Relaxed structures: Sr2HgSn

The Sn and Hg atoms of Sr2HgSn were arranged in different patterns on the sites that they share. All patterns used one cell of 16 atoms with 8 of these sites, and the atoms and the lattice relaxed.

Sr2HgSn (Fm-3m), relaxed in r2SCAN (VASP):
{"group": "Fm-3m", "cell": {"a": 8.051}, "sites": [["Hg", "4a", 0, 0, 0], ["Sn", "4b", 0, 0, 0.5], ["Sr", "8c", 0.25, 0.25, 0.25]]}

Sr2HgSn (Fm-3m), relaxed in PBEsol (VASP):
{"group": "Fm-3m", "cell": {"a": 7.938}, "sites": [["Hg", "4a", 0, 0, 0], ["Sn", "4b", 0, 0, 0.5], ["Sr", "8c", 0.25, 0.25, 0.25]]}

Sr2HgSn (P4/mmm), P4/mmm order with 67% unlike pairs, relaxed in r2SCAN (VASP):
{"group": "P4/mmm", "cell": {"a": 5.722, "c": 3.983}, "sites": [["Hg", "1c", 0.5, 0.5, 0], ["Sn", "1a", 0, 0, 0], ["Sr", "2e", 0, 0.5, 0.5]]}

Sr2HgSn (P4/mmm), P4/mmm order with 67% unlike pairs, relaxed in PBEsol (VASP):
{"group": "P4/mmm", "cell": {"a": 5.649, "c": 3.923}, "sites": [["Hg", "1c", 0.5, 0.5, 0], ["Sn", "1a", 0, 0, 0], ["Sr", "2e", 0, 0.5, 0.5]]}

Sr2HgSn (Pm-3m), relaxed in PBEsol (VASP):
{"group": "Pm-3m", "cell": {"a": 7.923}, "sites": [["Hg", "1a", 0, 0, 0], ["Hg", "3d", 0, 0, 0.5], ["Sn", "1b", 0.5, 0.5, 0.5], ["Sn", "3c", 0, 0.5, 0.5], ["Sr", "8g", 0.2451, 0.2451, 0.2451]]}

Sr2HgSn (P4/mmm), P4/mmm order with 33% unlike pairs, relaxed in r2SCAN (VASP):
{"group": "P4/mmm", "cell": {"a": 3.954, "c": 8.224}, "sites": [["Hg", "1a", 0, 0, 0], ["Sn", "1b", 0, 0, 0.5], ["Sr", "2h", 0.5, 0.5, 0.2438]]}

Sr2HgSn (P4/mmm), P4/mmm order with 33% unlike pairs, relaxed in PBEsol (VASP):
{"group": "P4/mmm", "cell": {"a": 3.901, "c": 8.122}, "sites": [["Hg", "1a", 0, 0, 0], ["Sn", "1b", 0, 0, 0.5], ["Sr", "2h", 0.5, 0.5, 0.2431]]}
